CsFeCrF6 (Imma)

The starting structure is Materials Project mp-1225950.

VASP relaxed the atoms and the lattice in PBE+U, with PBE PAW potentials (F, Cr_pv, Fe_pv, Cs_sv), a 520 eV cutoff, Gaussian smearing of 0.05 eV, U = 3.7 eV on Cr d, U = 5.3 eV on Fe d and 4×4×4 k-points along the computed cell's own vectors. r2SCAN was run once at that geometry, with no U, from the same starting spins. Its potential for Cr has the 3p shell in the core. The spins are collinear and spin–orbit coupling is left out, so no moment has an orbital part. An atom's moment is the part within a sphere round it, so the atoms' moments needn't add up to the cell's. In a test, such moments on V to Ni lay typically 0.2 to 0.4 μB from measured ordered moments. In a test, a search of spin orders like the one below ended with antiparallel spins for three in four known antiferromagnets, and with parallel ones for seven in eight ferromagnets.

Computing times, on virtual CPUs of a shared server
Method | k-points | Work | Runs | Total CPU time
PBE+U (VASP) | 4×4×4 | 1 cell of 18 atoms, relaxed | 6 | 17 h
r2SCAN (VASP) | 4×4×4 | 1 cell of 18 atoms, fixed geometry | 1 | 2.6 h
A total includes any relaxation, mostly from another method's geometry, and further runs for band edges, spin states, other properties or references, whose cells and meshes can differ.

The PBE+U formation energy is against the pure elements, each relaxed by the same method but with no U on Cr or Fe. It includes the fitted corrections of Wang et al. (2021) that the Materials Project uses: −0.462 eV for each F, −1.999 eV for each Cr and −2.256 eV for each Fe. In a test on known compounds, such values lay typically 0.05 eV per atom from measured enthalpies, and over 0.18 in one case of ten. It doesn't show whether the crystal is stable against other compounds.

Net spin moment of the 18-atom cell: PBE+U gives 0.00 μB, r2SCAN gives 0.00 μB
Formation energy: PBE+U gives −2.976 eV/atom
Volume: PBE+U gives 16.68 Å³ per atom

In PBE+U the state given has antiparallel spins that cancel, and a gap at the computed k-points. Its spins started with sizes of 4 μB on Cr and 5 μB on Fe. The crystal was first relaxed from a start with parallel spins, and two other patterns of signs were then tried at that geometry. The lower lay 5 meV per atom of Cr or Fe below the first state, so it was relaxed in its turn and is the one given. The first had parallel spins, with a net moment of 14.00 μB for this cell. So small a difference leaves the true order open. The relaxation kept the symmetry of the atoms and their starting spins. Any distortions of under 0.02 Å were then averaged out.

The crystal is orthorhombic (Imma). Its 18-atom cell in JSON:
{"lattice_angstrom": [[-3.768, 3.7181, 5.3572], [3.768, -3.7181, 5.3572], [3.768, 3.7181, -5.3572]], "species": ["F", "F", "F", "F", "F", "F", "F", "F", "F", "F", "F", "F", "Cr", "Cr", "Fe", "Fe", "Cs", "Cs"], "fractional": [[0.0536, 0.3036, 0.75], [0.6742, 0.9242, 0.75], [0.0633, 0.3356, 0.145], [0.6906, 0.9184, 0.355], [0.6906, 0.3356, 0.7722], [0.0633, 0.9184, 0.7278], [0.9464, 0.6964, 0.25], [0.3258, 0.0758, 0.25], [0.9367, 0.6644, 0.855], [0.3094, 0.0816, 0.645], [0.3094, 0.6644, 0.2278], [0.9367, 0.0816, 0.2722], [0.0, 0.0, 0.5], [0.0, 0.5, 0.0], [0.5, 0.0, 0.5], [0.0, 0.0, 0.0], [0.6245, 0.3745, 0.25], [0.3755, 0.6255, 0.75]]}

Spin moments in μB, in the same order of atoms:
PBE+U: 0.00 0.00 −0.02 0.02 0.01 −0.01 0.00 0.00 −0.02 0.02 0.01 −0.01 2.91 −2.91 3.78 −3.78 0.00 0.00
r2SCAN: 0.00 0.00 −0.04 0.04 0.02 −0.02 0.00 0.00 −0.04 0.04 0.02 −0.02 2.90 −2.90 3.74 −3.74 0.00 0.00